Relaxed structures: BaMoSbO6

Films of BaMoSbO6 with (11-20) faces were cut to different thicknesses. Each has the bulk's composition, and bare surfaces. Indices refer to the conventional cell of the ordered crystal (P312). The in-plane lattice was held at the bulk's, and all atoms relaxed.

BaMoSbO6 (P312), relaxed in r2SCAN+D3(BJ)-ATM:
{"group": "P312", "cell": {"a": 5.366, "c": 5.593}, "sites": [["Ba", "1a", 0, 0, 0], ["Mo", "1d", "1/3", "2/3", 0.5], ["O", "6l", 0.0072, 0.4057, 0.7004], ["Sb", "1f", "2/3", "1/3", 0.5]]}

The (11-20) surface of BaMoSbO6 (P312), 5.4 Å film, relaxed in r2SCAN:
18
Lattice="5.6316 0 0 0 9.3064 0 0 0 17.9308" pbc="T T F"
O 3.852 2.498 6.346
O 3.831 6.312 6.793
O 1.979 0.187 7.545
O 4.458 0.011 7.702
Mo 3.31 1.573 7.667
Sb 3.134 7.774 7.711
Ba 5.366 4.648 8.017
O 1.858 2.723 8.381
O 1.464 6.848 8.666
O 4.168 2.194 9.265
O 3.773 7.376 9.55
Ba 0.266 9.301 9.914
Sb 2.497 3.121 10.22
O 1.173 4.665 10.229
Mo 2.321 6.226 10.264
O 3.652 4.84 10.385
O 1.801 1.659 11.138
O 1.78 7.151 11.585

The (11-20) surface of BaMoSbO6 (P312), 5.4 Å film, relaxed in PBEsol:
18
Lattice="5.5663 0 0 0 9.3153 0 0 0 17.9308" pbc="T T F"
O 3.857 2.528 6.403
O 3.87 6.302 6.782
O 1.955 0.231 7.546
O 4.443 0.027 7.694
Mo 3.296 1.575 7.707
Sb 3.118 7.771 7.666
Ba 5.289 4.62 8.036
O 1.852 2.739 8.394
O 1.417 6.811 8.628
O 4.149 2.154 9.303
O 3.714 7.397 9.537
Ba 0.277 9.278 9.895
O 1.124 4.685 10.237
Mo 2.27 6.232 10.223
Sb 2.448 3.114 10.265
O 3.612 4.888 10.385
O 1.697 1.644 11.149
O 1.71 7.185 11.528

The (11-20) surface of BaMoSbO6 (P312), 5.4 Å film, relaxed in r2SCAN+D3(BJ)-ATM:
18
Lattice="5.5925 0 0 0 9.2941 0 0 0 17.9308" pbc="T T F"
O 3.826 2.488 6.328
O 3.779 6.296 6.799
O 1.953 0.19 7.547
O 4.432 0.006 7.697
Mo 3.291 1.571 7.656
Sb 3.1 7.764 7.719
Ba 5.34 4.643 8.004
O 1.847 2.727 8.374
O 1.436 6.844 8.681
O 4.157 2.197 9.25
O 3.746 7.374 9.557
Ba 0.253 9.29 9.926
Sb 2.492 3.117 10.212
O 1.161 4.653 10.233
Mo 2.302 6.218 10.274
O 3.64 4.837 10.384
O 1.813 1.649 11.132
O 1.766 7.135 11.603

The (11-20) surface of BaMoSbO6 (P312), 8.1 Å film, relaxed in r2SCAN:
27
Lattice="5.6316 0 0 0 9.3064 0 0 0 20.6199" pbc="T T F"
O 5.071 6.558 6.425
O 2.322 0.95 6.564
O 4.529 2.725 6.715
Sb 3.694 7.535 7.221
Mo 3.517 1.624 7.573
O 4.515 9.277 7.733
Ba 0.202 4.703 8.033
O 2.226 2.87 8.419
O 4.197 6.862 9.043
O 1.717 6.861 9.07
O 4.073 1.654 9.567
O 4.004 4.547 10.048
Sb 2.816 2.955 10.31
Mo 2.816 6.153 10.31
Ba 0 8.848 10.31
O 1.628 4.547 10.572
O 1.559 1.654 11.053
O 1.434 6.862 11.577
O 3.914 6.861 11.55
O 3.406 2.87 12.201
Ba 5.43 4.703 12.587
O 1.116 9.277 12.887
Mo 2.114 1.624 13.047
Sb 1.937 7.535 13.399
O 1.103 2.725 13.905
O 3.31 0.95 14.056
O 0.561 6.558 14.194

The (11-20) surface of BaMoSbO6 (P312), 8.1 Å film, relaxed in PBEsol:
27
Lattice="5.5663 0 0 0 9.3153 0 0 0 20.6199" pbc="T T F"
O 4.412 2.69 6.64
O 4.518 6.327 6.615
O 2.225 0.815 6.712
Sb 3.43 7.603 7.44
Mo 3.465 1.612 7.6
O 4.504 0.013 7.794
Ba 0.162 4.65 7.997
O 2.17 2.886 8.424
O 1.8 6.642 8.784
O 4.127 7.14 9.331
O 4.06 1.745 9.558
O 3.982 4.616 10.021
Sb 2.783 3.032 10.31
Mo 2.783 6.189 10.31
Ba 0 9.086 10.31
O 1.585 4.616 10.599
O 1.507 1.745 11.062
O 1.439 7.14 11.289
O 3.766 6.642 11.836
O 3.397 2.886 12.196
Ba 5.404 4.65 12.623
O 1.063 0.013 12.826
Mo 2.101 1.612 13.02
Sb 2.136 7.603 13.18
O 3.342 0.815 13.908
O 1.154 2.69 13.98
O 1.049 6.327 14.004

The (11-20) surface of BaMoSbO6 (P312), 8.1 Å film, relaxed in r2SCAN+D3(BJ)-ATM:
27
Lattice="5.5925 0 0 0 9.2941 0 0 0 20.6199" pbc="T T F"
O 5.017 6.548 6.417
O 2.291 0.932 6.583
O 4.497 2.716 6.706
Sb 3.652 7.529 7.226
Mo 3.493 1.618 7.577
O 4.492 9.262 7.737
Ba 0.197 4.7 8.026
O 2.208 2.873 8.42
O 4.173 6.852 9.042
O 1.698 6.86 9.07
O 4.05 1.654 9.567
O 3.985 4.544 10.052
Sb 2.796 2.955 10.31
Mo 2.796 6.149 10.31
Ba 0 8.838 10.31
O 1.608 4.544 10.568
O 1.543 1.654 11.053
O 3.894 6.86 11.55
O 1.42 6.852 11.578
O 3.384 2.873 12.2
Ba 5.396 4.7 12.594
O 1.1 9.262 12.883
Mo 2.1 1.618 13.043
Sb 1.94 7.529 13.394
O 1.096 2.716 13.914
O 3.302 0.932 14.037
O 0.576 6.548 14.203

The (11-20) surface of BaMoSbO6 (P312), 10.8 Å film, relaxed in r2SCAN:
36
Lattice="5.6316 0 0 0 9.3064 0 0 0 23.3091" pbc="T T F"
O 4.177 2.588 6.366
O 4.081 6.376 6.536
O 2.184 9.264 7.349
O 4.608 9.248 7.372
Mo 3.491 1.531 7.526
Sb 3.335 7.698 7.586
Ba 0.132 4.808 7.702
O 1.938 2.375 8.015
O 1.845 6.798 8.536
O 4.254 1.921 9.173
O 3.811 4.731 9.391
O 4.142 7.456 9.377
Ba 0.526 9.244 9.552
Sb 2.801 3.22 10.107
Mo 2.857 6.299 10.386
O 1.557 5.042 10.577
O 1.993 7.719 11.296
O 1.691 1.399 11.56
O 3.94 6.053 11.749
O 3.639 3.065 12.013
O 4.074 0.389 12.732
Mo 2.775 1.646 12.923
Sb 2.83 7.874 13.202
Ba 5.105 4.59 13.757
O 1.821 0.078 13.918
O 1.49 2.803 13.932
O 1.378 6.574 14.136
O 3.787 2.145 14.773
O 3.694 7.029 15.294
Ba 5.5 0.154 15.607
Sb 2.297 3.044 15.723
Mo 2.14 6.184 15.783
O 1.023 4.595 15.937
O 3.447 4.611 15.96
O 1.55 1.723 16.773
O 1.454 7.241 16.943

The (11-20) surface of BaMoSbO6 (P312), 10.8 Å film, relaxed in PBEsol:
36
Lattice="5.5663 0 0 0 9.3153 0 0 0 23.3091" pbc="T T F"
O 4.172 2.609 6.393
O 4.164 6.38 6.56
O 2.227 9.294 7.368
O 4.654 9.269 7.374
Mo 3.542 1.53 7.567
Sb 3.374 7.703 7.59
Ba 0.208 4.795 7.756
O 1.992 2.367 8.15
O 1.867 6.78 8.499
O 4.354 1.929 9.179
O 3.877 4.77 9.438
O 4.127 7.493 9.418
Ba 0.601 9.259 9.522
Sb 2.865 3.214 10.132
Mo 2.836 6.298 10.366
O 1.557 4.992 10.475
O 1.895 7.692 11.222
O 1.735 1.438 11.489
O 3.831 6.095 11.821
O 3.671 3.035 12.087
O 4.01 0.335 12.834
Mo 2.73 1.64 12.943
Sb 2.701 7.871 13.177
Ba 4.965 4.601 13.787
O 1.689 0.112 13.872
O 1.439 2.835 13.891
O 1.212 6.586 14.13
O 3.699 2.122 14.811
O 3.575 7.025 15.159
Ba 5.358 0.138 15.553
Sb 2.192 3.046 15.719
Mo 2.024 6.187 15.742
O 0.913 4.611 15.935
O 3.339 4.637 15.942
O 1.402 1.722 16.749
O 1.395 7.267 16.916

The (11-20) surface of BaMoSbO6 (P312), 10.8 Å film, relaxed in r2SCAN+D3(BJ)-ATM:
36
Lattice="5.5925 0 0 0 9.2941 0 0 0 23.3091" pbc="T T F"
O 4.002 2.596 6.425
O 3.881 6.374 6.557
O 2.016 9.246 7.421
O 4.445 9.253 7.42
Mo 3.317 1.53 7.578
Sb 3.183 7.694 7.643
Ba 5.573 4.821 7.731
O 1.758 2.366 8.059
O 1.7 6.794 8.625
O 4.061 1.917 9.239
O 3.587 4.715 9.376
O 4.036 7.418 9.389
Ba 0.371 9.232 9.677
Sb 2.624 3.195 10.15
Mo 2.715 6.266 10.416
O 1.402 5.061 10.731
O 1.967 7.738 11.351
O 1.715 1.372 11.585
O 3.878 6.019 11.724
O 3.626 3.091 11.958
O 4.19 0.414 12.578
Mo 2.878 1.619 12.893
Sb 2.969 7.842 13.159
Ba 5.221 4.584 13.632
O 2.006 0.068 13.933
O 1.556 2.771 13.92
O 1.531 6.564 14.07
O 3.893 2.147 14.685
O 3.834 7.013 15.25
Ba 0.02 0.174 15.578
Sb 2.41 3.047 15.666
Mo 2.275 6.177 15.731
O 1.147 4.606 15.889
O 3.576 4.599 15.888
O 1.712 1.727 16.752
O 1.59 7.243 16.884
